Relaxed structures: Sn5Ge5Si2

One point defect at a time was put into Sn5Ge5Si2: Si vacancy (site 2 of 2); Si-on-Ge antisite (next to 2 Ge and 2 Sn). The perfect cell has 36 atoms. Its lattice was held, and the atoms relaxed.

Sn5Ge5Si2 (Cm), relaxed in r2SCAN:
{"group": "Cm", "cell": {"a": 18.464, "b": 4.236, "c": 8.542, "beta": 103.37}, "sites": [["Ge", "2a", 0.0861, 0, 0.8051], ["Ge", "2a", 0.1589, 0, 0.5957], ["Ge", "2a", 0.1746, 0, 0.0684], ["Ge", "2a", 0.2502, 0.5, 0.1032], ["Ge", "2a", 0.4992, 0, 0.2265], ["Si", "2a", 0.3384, 0.5, 0.9326], ["Si", "2a", 0.4101, 0, 0.9684], ["Sn", "2a", 0.0874, 0, 0.2805], ["Sn", "2a", 0.2469, 0.5, 0.6457], ["Sn", "2a", 0.3255, 0.5, 0.4026], ["Sn", "2a", 0.4229, 0, 0.4496], ["Sn", "2a", 0.4999, 0, 0.7718]]}

Sn5Ge5Si2 (started in Cm), relaxed in PBEsol (doubtful: it relaxed to a cell whose proportions differ from the given one's by over 8%):
36
Lattice="-1.9561 -4.2128 8.3056 9.2197 -6.3192 -0.017 9.2197 6.3192 -0.017" pbc="T T T"
Si 10.823 -4.213 0.243
Si 10.823 0 0.243
Si 10.823 4.213 0.243
Si 12.064 -2.106 0.535
Si 12.064 2.106 0.535
Si 2.844 0 0.552
Ge 7.255 -2.106 1.605
Ge 16.474 0 1.588
Ge 7.255 2.106 1.605
Sn 8.788 -4.213 1.874
Sn 8.788 0 1.874
Sn 8.788 4.213 1.874
Sn 3.973 -4.213 2.925
Sn 13.192 -2.106 2.908
Sn 3.973 0 2.925
Ge 14.725 0 3.333
Ge 5.505 -2.106 3.35
Ge 5.505 2.107 3.35
Sn 9.555 -4.212 4.551
Sn 0.335 -2.106 4.568
Sn 9.555 0 4.551
Sn 11.277 -6.319 4.937
Sn 11.277 -2.106 4.937
Sn 2.058 -4.212 4.954
Sn 6.19 -6.32 5.965
Sn 6.19 -2.107 5.965
Sn 6.19 2.106 5.965
Ge 7.718 -8.426 6.414
Ge 7.718 -4.213 6.414
Ge 7.718 0 6.414
Ge 12.069 -6.32 7.424
Ge 2.849 -4.213 7.441
Ge 12.069 -2.107 7.424
Ge 4.173 -6.32 7.729
Ge 13.393 -4.213 7.712
Ge 4.173 -2.107 7.729

A neutral Si-on-Ge antisite (next to 2 Ge and 2 Sn) in Sn5Ge5Si2 (Cm), 36-atom cell, relaxed in r2SCAN:
36
Lattice="-1.9593 -4.2358 8.3142 9.2318 -6.3537 -0.0177 9.2318 6.3537 -0.0177" pbc="T T T"
Si 10.83 -4.236 0.241
Si 10.82 0.004 0.246
Si 10.821 4.231 0.244
Si 12.08 -2.115 0.54
Si 12.082 2.118 0.537
Si 2.848 -0.003 0.56
Ge 7.262 -2.114 1.615
Ge 16.493 -0.004 1.582
Si 7.246 2.118 1.607
Sn 8.79 -4.237 1.882
Sn 8.762 0.032 1.874
Sn 8.761 4.206 1.87
Sn 3.977 -4.236 2.938
Sn 13.22 -2.123 2.916
Sn 3.987 0.005 2.936
Ge 14.739 0.001 3.328
Ge 5.535 2.118 3.324
Ge 5.503 -2.119 3.356
Sn 9.58 0.005 4.547
Sn 9.581 -4.239 4.559
Sn 0.344 -2.119 4.561
Sn 11.289 -6.358 4.943
Sn 11.285 -2.117 4.936
Sn 2.055 -4.232 4.97
Sn 6.209 -6.354 5.967
Sn 6.207 -2.118 5.978
Sn 6.216 2.118 5.955
Ge 7.735 -8.47 6.41
Ge 7.731 -4.236 6.413
Ge 7.736 -0.001 6.409
Ge 12.088 -6.358 7.435
Ge 12.085 -2.116 7.426
Ge 2.859 -4.234 7.459
Ge 4.183 -6.355 7.74
Ge 13.415 -4.235 7.706
Ge 4.195 -2.118 7.772

A neutral Si-on-Ge antisite (next to 2 Ge and 2 Sn) in Sn5Ge5Si2 (Cm), 36-atom cell, relaxed in PBEsol (doubtful: it relaxed to a cell whose proportions differ from the given one's by over 8%):
36
Lattice="-1.9561 -4.2128 8.3056 9.2197 -6.3192 -0.017 9.2197 6.3192 -0.017" pbc="T T T"
Si 10.823 -4.213 0.242
Si 10.811 0.004 0.247
Si 10.813 4.208 0.246
Si 12.06 -2.103 0.538
Si 12.061 2.106 0.534
Si 2.839 -0.003 0.557
Ge 7.257 -2.103 1.616
Ge 16.476 -0.003 1.581
Si 7.242 2.107 1.606
Sn 8.791 -4.215 1.877
Sn 8.761 0.033 1.868
Sn 8.76 4.182 1.863
Sn 3.969 -4.213 2.926
Sn 13.202 -2.112 2.904
Sn 3.981 0.007 2.924
Ge 14.726 0.002 3.329
Ge 5.536 2.107 3.324
Ge 5.501 -2.108 3.358
Sn 9.558 0.006 4.541
Sn 9.56 -4.217 4.555
Sn 0.334 -2.107 4.555
Sn 11.285 -6.324 4.937
Sn 11.28 -2.105 4.928
Sn 2.062 -4.208 4.964
Sn 6.188 -6.32 5.964
Sn 6.187 -2.106 5.977
Sn 6.198 2.106 5.952
Ge 7.723 -8.424 6.409
Ge 7.718 -4.213 6.413
Ge 7.723 -0.002 6.409
Ge 12.07 -6.324 7.431
Ge 12.066 -2.105 7.421
Ge 2.853 -4.212 7.455
Ge 4.175 -6.322 7.738
Ge 13.394 -4.212 7.701
Ge 4.186 -2.107 7.77
